Relaxed structures: BaCd2

In BaCd2, one Ba atom in 8 was replaced by Rb, Sr or La. All runs used one cell of 24 atoms, in which the atoms and the lattice relaxed.

BaCd2 (Imma), relaxed in HSEsol:
{"group": "Imma", "cell": {"a": 5.239, "b": 8.429, "c": 8.387}, "sites": [["Ba", "4e", 0, 0.25, 0.5563], ["Cd", "8h", 0, 0.0702, 0.1626]]}

Rb substituting for Ba in BaCd2 (Imma), 1 in 8, relaxed in r2SCAN:
{"group": "Fmm2", "cell": {"a": 10.602, "b": 17.053, "c": 16.973}, "sites": [["Ba", "4a", 0, 0, 0.099], ["Ba", "8b", 0.25, 0.25, 0.3479], ["Ba", "8c", 0, 0.247, 0.6522], ["Ba", "8d", 0.2473, 0, 0.4032], ["Cd", "8c", 0, 0.0892, 0.7947], ["Cd", "8c", 0, 0.0903, 0.2934], ["Cd", "8c", 0, 0.1573, 0.9565], ["Cd", "8c", 0, 0.1634, 0.4553], ["Cd", "16e", 0.2472, 0.1606, 0.0436], ["Cd", "16e", 0.2491, 0.0908, 0.7069], ["Rb", "4a", 0, 0, 0.5924]]}

Rb substituting for Ba in BaCd2 (Imma), 1 in 8, relaxed in PBEsol:
{"group": "Fmm2", "cell": {"a": 10.403, "b": 16.69, "c": 16.785}, "sites": [["Ba", "4a", 0, 0, 0.1511], ["Ba", "8b", 0.25, 0.25, 0.4023], ["Ba", "8c", 0, 0.2474, 0.5976], ["Ba", "8d", 0.2477, 0, 0.8469], ["Cd", "8c", 0, 0.0901, 0.4556], ["Cd", "8c", 0, 0.0907, 0.9565], ["Cd", "8c", 0, 0.1568, 0.2933], ["Cd", "8c", 0, 0.1628, 0.7943], ["Cd", "16e", 0.2476, 0.1601, 0.2065], ["Cd", "16e", 0.2493, 0.0914, 0.543], ["Rb", "4a", 0, 0, 0.6576]]}

Rb substituting for Ba in BaCd2 (Imma), 1 in 8, relaxed in HSE06:
{"group": "Fmm2", "cell": {"a": 10.701, "b": 17.17, "c": 17.208}, "sites": [["Ba", "4a", 0, 0, 0.1503], ["Ba", "8b", 0.25, 0.25, 0.4015], ["Ba", "8c", 0, 0.2474, 0.5981], ["Ba", "8d", 0.2479, 0, 0.8476], ["Cd", "8c", 0, 0.0897, 0.4556], ["Cd", "8c", 0, 0.0903, 0.9567], ["Cd", "8c", 0, 0.1566, 0.2933], ["Cd", "8c", 0, 0.1633, 0.7946], ["Cd", "16e", 0.2471, 0.1605, 0.2067], ["Cd", "16e", 0.2492, 0.0917, 0.5427], ["Rb", "4a", 0, 0, 0.6574]]}

Rb substituting for Ba in BaCd2 (Imma), 1 in 8, relaxed in HSEsol:
{"group": "Fmm2", "cell": {"a": 10.518, "b": 16.913, "c": 16.746}, "sites": [["Ba", "4a", 0, 0, 0.0978], ["Ba", "8b", 0.25, 0.25, 0.3469], ["Ba", "8c", 0, 0.2472, 0.6533], ["Ba", "8d", 0.2472, 0, 0.4042], ["Cd", "8c", 0, 0.0887, 0.7947], ["Cd", "8c", 0, 0.0894, 0.2934], ["Cd", "8c", 0, 0.1578, 0.9564], ["Cd", "8c", 0, 0.1639, 0.4553], ["Cd", "16e", 0.2472, 0.1612, 0.0437], ["Cd", "16e", 0.2491, 0.0903, 0.7069], ["Rb", "4a", 0, 0, 0.5914]]}

Sr substituting for Ba in BaCd2 (Imma), 1 in 8, relaxed in r2SCAN:
{"group": "Fmm2", "cell": {"a": 10.51, "b": 16.877, "c": 17.045}, "sites": [["Ba", "4a", 0, 0, 0.1531], ["Ba", "8b", 0.25, 0.25, 0.4015], ["Ba", "8c", 0, 0.249, 0.5993], ["Ba", "8d", 0.2475, 0, 0.8473], ["Cd", "8c", 0, 0.0907, 0.4567], ["Cd", "8c", 0, 0.0912, 0.9582], ["Cd", "8c", 0, 0.1544, 0.792], ["Cd", "8c", 0, 0.1602, 0.2934], ["Cd", "16e", 0.248, 0.0904, 0.5446], ["Cd", "16e", 0.2486, 0.1579, 0.7062], ["Sr", "4a", 0, 0, 0.6468]]}

Sr substituting for Ba in BaCd2 (Imma), 1 in 8, relaxed in PBEsol:
{"group": "Fmm2", "cell": {"a": 10.326, "b": 16.493, "c": 16.86}, "sites": [["Ba", "4a", 0, 0, 0.153], ["Ba", "8b", 0.25, 0.25, 0.4016], ["Ba", "8c", 0, 0.2492, 0.5992], ["Ba", "8d", 0.2481, 0, 0.8475], ["Cd", "8c", 0, 0.0914, 0.4566], ["Cd", "8c", 0, 0.0917, 0.9581], ["Cd", "8c", 0, 0.1543, 0.7921], ["Cd", "8c", 0, 0.1601, 0.2933], ["Cd", "16e", 0.2483, 0.0911, 0.5442], ["Cd", "16e", 0.2488, 0.1575, 0.7064], ["Sr", "4a", 0, 0, 0.6473]]}

Sr substituting for Ba in BaCd2 (Imma), 1 in 8, relaxed in HSE06:
{"group": "Fmm2", "cell": {"a": 10.609, "b": 17.0, "c": 17.24}, "sites": [["Ba", "4a", 0, 0, 0.1527], ["Ba", "8b", 0.25, 0.25, 0.4013], ["Ba", "8c", 0, 0.2491, 0.5995], ["Ba", "8d", 0.2478, 0, 0.8475], ["Cd", "8c", 0, 0.0911, 0.4569], ["Cd", "8c", 0, 0.0913, 0.9581], ["Cd", "8c", 0, 0.1543, 0.792], ["Cd", "8c", 0, 0.16, 0.2932], ["Cd", "16e", 0.248, 0.0907, 0.5443], ["Cd", "16e", 0.2485, 0.1577, 0.7064], ["Sr", "4a", 0, 0, 0.6473]]}

Sr substituting for Ba in BaCd2 (Imma), 1 in 8, relaxed in HSEsol:
{"group": "Fmm2", "cell": {"a": 10.437, "b": 16.748, "c": 16.793}, "sites": [["Ba", "4a", 0, 0, 0.1548], ["Ba", "8b", 0.25, 0.25, 0.4031], ["Ba", "8c", 0, 0.249, 0.5978], ["Ba", "8d", 0.2479, 0, 0.8461], ["Cd", "8c", 0, 0.0902, 0.4562], ["Cd", "8c", 0, 0.0902, 0.958], ["Cd", "8c", 0, 0.1554, 0.7924], ["Cd", "8c", 0, 0.1616, 0.2935], ["Cd", "16e", 0.2483, 0.0897, 0.5446], ["Cd", "16e", 0.2486, 0.159, 0.7061], ["Sr", "4a", 0, 0, 0.6482]]}

La substituting for Ba in BaCd2 (Imma), 1 in 8, relaxed in r2SCAN:
{"group": "Fmm2", "cell": {"a": 10.454, "b": 16.73, "c": 17.144}, "sites": [["Ba", "4a", 0, 0, 0.151], ["Ba", "8b", 0.25, 0.25, 0.3994], ["Ba", "8c", 0, 0.2492, 0.1015], ["Ba", "8d", 0.2496, 0, 0.8494], ["Cd", "8c", 0, 0.0926, 0.4592], ["Cd", "8c", 0, 0.0939, 0.9584], ["Cd", "8c", 0, 0.1481, 0.7899], ["Cd", "8c", 0, 0.1591, 0.2933], ["Cd", "16e", 0.2466, 0.155, 0.7065], ["Cd", "16e", 0.2476, 0.0905, 0.5451], ["La", "4a", 0, 0, 0.6403]]}

La substituting for Ba in BaCd2 (Imma), 1 in 8, relaxed in PBEsol:
{"group": "Fmm2", "cell": {"a": 10.294, "b": 16.304, "c": 16.944}, "sites": [["Ba", "4a", 0, 0, 0.1513], ["Ba", "8b", 0.25, 0.25, 0.3996], ["Ba", "8c", 0, 0.249, 0.1013], ["Ba", "8d", 0.2496, 0, 0.3497], ["Cd", "8c", 0, 0.0932, 0.4588], ["Cd", "8c", 0, 0.094, 0.9582], ["Cd", "8c", 0, 0.1479, 0.7902], ["Cd", "8c", 0, 0.1594, 0.2932], ["Cd", "16e", 0.2467, 0.1548, 0.7066], ["Cd", "16e", 0.2478, 0.0914, 0.5448], ["La", "4a", 0, 0, 0.641]]}

La substituting for Ba in BaCd2 (Imma), 1 in 8, relaxed in HSE06:
{"group": "Fmm2", "cell": {"a": 10.55, "b": 16.845, "c": 17.301}, "sites": [["Ba", "4a", 0, 0, 0.1509], ["Ba", "8b", 0.25, 0.25, 0.3996], ["Ba", "8c", 0, 0.2494, 0.1017], ["Ba", "8d", 0.2496, 0, 0.8489], ["Cd", "8c", 0, 0.0928, 0.4596], ["Cd", "8c", 0, 0.0943, 0.9586], ["Cd", "8c", 0, 0.1471, 0.7896], ["Cd", "8c", 0, 0.1589, 0.2934], ["Cd", "16e", 0.2464, 0.1547, 0.7065], ["Cd", "16e", 0.2476, 0.0905, 0.5451], ["La", "4a", 0, 0, 0.64]]}

La substituting for Ba in BaCd2 (Imma), 1 in 8, relaxed in HSEsol:
{"group": "Fmm2", "cell": {"a": 10.389, "b": 16.571, "c": 16.875}, "sites": [["Ba", "4a", 0, 0, 0.1527], ["Ba", "8b", 0.25, 0.25, 0.4014], ["Ba", "8c", 0, 0.249, 0.0998], ["Ba", "8d", 0.2499, 0, 0.3476], ["Cd", "8c", 0, 0.092, 0.4589], ["Cd", "8c", 0, 0.0928, 0.9582], ["Cd", "8c", 0, 0.149, 0.7901], ["Cd", "8c", 0, 0.1612, 0.2935], ["Cd", "16e", 0.2463, 0.1565, 0.7063], ["Cd", "16e", 0.2478, 0.0897, 0.5453], ["La", "4a", 0, 0, 0.6417]]}
